Relaxed structures: Mg6Ag2Ga

One point defect at a time was put into Mg6Ag2Ga: Ag-on-Mg antisite (next to 4 Ag, 3 Ga and 7 Mg); Mg vacancy (next to 4 Ag and 10 Mg); Ag vacancy. The perfect cell has 36 atoms. Its lattice was held, and the atoms relaxed.

A neutral Ag-on-Mg antisite (next to 4 Ag, 3 Ga and 7 Mg) in Mg6Ag2Ga (P-3m1), 36-atom cell, relaxed in r2SCAN:
{"group": "P3m1", "cell": {"a": 9.562, "c": 8.837}, "sites": [["Ag", "1a", 0, 0, 0.7667], ["Ag", "1b", "1/3", "2/3", 0.2624], ["Ag", "1b", "1/3", "2/3", 0.9135], ["Ag", "3d", 0.0043, 0.5021, 0.7552], ["Ag", "3d", 0.3396, 0.1698, 0.2378], ["Ga", "1c", "2/3", "1/3", 0.017], ["Ga", "3d", 0.1675, 0.3349, 0.991], ["Mg", "1a", 0, 0, 0.0983], ["Mg", "1a", 0, 0, 0.4494], ["Mg", "1b", "1/3", "2/3", 0.5865], ["Mg", "1c", "2/3", "1/3", 0.3295], ["Mg", "1c", "2/3", "1/3", 0.7041], ["Mg", "3d", 0.0089, 0.5044, 0.0939], ["Mg", "3d", 0.0128, 0.5064, 0.4389], ["Mg", "3d", 0.1631, 0.3262, 0.6798], ["Mg", "3d", 0.1636, 0.3273, 0.3049], ["Mg", "3d", 0.3358, 0.1679, 0.9021], ["Mg", "3d", 0.3427, 0.1713, 0.5539]]}

A neutral Ag-on-Mg antisite (next to 4 Ag, 3 Ga and 7 Mg) in Mg6Ag2Ga (P-3m1), 36-atom cell, relaxed in PBEsol:
{"group": "P3m1", "cell": {"a": 9.524, "c": 8.802}, "sites": [["Ag", "1b", "1/3", "2/3", 0.7732], ["Ag", "1c", "2/3", "1/3", 0.2678], ["Ag", "1c", "2/3", "1/3", 0.9226], ["Ag", "3d", 0.1612, 0.3225, 0.234], ["Ag", "3d", 0.3408, 0.1704, 0.7563], ["Ga", "1a", 0, 0, 0.0281], ["Ga", "3d", 0.501, 0.0019, 0.9848], ["Mg", "1a", 0, 0, 0.3394], ["Mg", "1a", 0, 0, 0.7145], ["Mg", "1b", "1/3", "2/3", 0.0996], ["Mg", "1b", "1/3", "2/3", 0.4534], ["Mg", "1c", "2/3", "1/3", 0.5996], ["Mg", "3d", 0.0092, 0.5046, 0.2995], ["Mg", "3d", 0.011, 0.5055, 0.6743], ["Mg", "3d", 0.1593, 0.3185, 0.5521], ["Mg", "3d", 0.1645, 0.329, 0.9015], ["Mg", "3d", 0.3453, 0.1726, 0.0935], ["Mg", "3d", 0.3529, 0.1764, 0.4379]]}

A neutral Mg vacancy (next to 4 Ag and 10 Mg) in Mg6Ag2Ga (P-3m1), 36-atom cell, relaxed in r2SCAN:
{"group": "P3m1", "cell": {"a": 9.562, "c": 8.837}, "sites": [["Ag", "1a", 0, 0, 0.7665], ["Ag", "1b", "1/3", "2/3", 0.245], ["Ag", "3d", 0.3401, 0.17, 0.2324], ["Ag", "3d", 0.5016, 0.0033, 0.7667], ["Ga", "1c", "2/3", "1/3", 0.0267], ["Ga", "3d", 0.169, 0.3379, 0.9873], ["Mg", "1a", 0, 0, 0.0963], ["Mg", "1a", 0, 0, 0.454], ["Mg", "1b", "1/3", "2/3", 0.8754], ["Mg", "1c", "2/3", "1/3", 0.341], ["Mg", "1c", "2/3", "1/3", 0.7129], ["Mg", "3d", 0.0054, 0.5027, 0.1054], ["Mg", "3d", 0.0642, 0.5321, 0.4604], ["Mg", "3d", 0.1607, 0.3214, 0.2986], ["Mg", "3d", 0.1673, 0.3347, 0.6758], ["Mg", "3d", 0.3346, 0.1673, 0.9004], ["Mg", "3d", 0.3507, 0.1754, 0.5477]]}

A neutral Mg vacancy (next to 4 Ag and 10 Mg) in Mg6Ag2Ga (P-3m1), 36-atom cell, relaxed in PBEsol:
{"group": "P3m1", "cell": {"a": 9.524, "c": 8.802}, "sites": [["Ag", "1b", "1/3", "2/3", 0.7703], ["Ag", "1c", "2/3", "1/3", 0.2382], ["Ag", "3d", 0.1631, 0.3261, 0.2282], ["Ag", "3d", 0.3303, 0.1651, 0.7693], ["Ga", "1a", 0, 0, 0.0292], ["Ga", "3d", 0.5028, 0.0057, 0.9872], ["Mg", "1a", 0, 0, 0.3419], ["Mg", "1a", 0, 0, 0.7151], ["Mg", "1b", "1/3", "2/3", 0.0966], ["Mg", "1b", "1/3", "2/3", 0.4568], ["Mg", "1c", "2/3", "1/3", 0.8703], ["Mg", "3d", 0.0017, 0.5009, 0.6763], ["Mg", "3d", 0.0133, 0.5066, 0.2983], ["Mg", "3d", 0.1563, 0.3125, 0.5447], ["Mg", "3d", 0.1659, 0.3319, 0.8991], ["Mg", "3d", 0.3388, 0.1694, 0.1069], ["Mg", "3d", 0.4098, 0.2049, 0.4646]]}

A neutral Ag vacancy in Mg6Ag2Ga (P-3m1), 36-atom cell, relaxed in r2SCAN:
{"group": "P3m1", "cell": {"a": 9.562, "c": 8.837}, "sites": [["Ag", "1a", 0, 0, 0.7419], ["Ag", "3d", 0.3267, 0.1633, 0.2477], ["Ag", "3d", 0.5053, 0.0106, 0.7681], ["Ga", "1c", "2/3", "1/3", 0.9823], ["Ga", "3d", 0.1684, 0.3369, 0.0038], ["Mg", "1a", 0, 0, 0.0898], ["Mg", "1a", 0, 0, 0.4253], ["Mg", "1b", "1/3", "2/3", 0.5231], ["Mg", "1b", "1/3", "2/3", 0.8969], ["Mg", "1c", "2/3", "1/3", 0.2946], ["Mg", "1c", "2/3", "1/3", 0.6689], ["Mg", "3d", 0.1727, 0.3455, 0.6892], ["Mg", "3d", 0.1746, 0.3492, 0.3144], ["Mg", "3d", 0.3212, 0.1606, 0.564], ["Mg", "3d", 0.3288, 0.1644, 0.9066], ["Mg", "3d", 0.5018, 0.0035, 0.1007], ["Mg", "3d", 0.5075, 0.0149, 0.4514]]}

A neutral Ag vacancy in Mg6Ag2Ga (P-3m1), 36-atom cell, relaxed in PBEsol:
{"group": "P3m1", "cell": {"a": 9.524, "c": 8.802}, "sites": [["Ag", "1a", 0, 0, 0.7402], ["Ag", "3d", 0.3257, 0.1628, 0.2473], ["Ag", "3d", 0.506, 0.0121, 0.7708], ["Ga", "1c", "2/3", "1/3", 0.9783], ["Ga", "3d", 0.1683, 0.3366, 0.004], ["Mg", "1a", 0, 0, 0.0877], ["Mg", "1a", 0, 0, 0.4212], ["Mg", "1b", "1/3", "2/3", 0.5202], ["Mg", "1b", "1/3", "2/3", 0.8979], ["Mg", "1c", "2/3", "1/3", 0.2907], ["Mg", "1c", "2/3", "1/3", 0.6657], ["Mg", "3d", 0.1736, 0.3473, 0.6903], ["Mg", "3d", 0.1753, 0.3507, 0.3145], ["Mg", "3d", 0.3188, 0.1594, 0.5653], ["Mg", "3d", 0.328, 0.164, 0.9071], ["Mg", "3d", 0.502, 0.004, 0.1015], ["Mg", "3d", 0.5083, 0.0167, 0.4522]]}
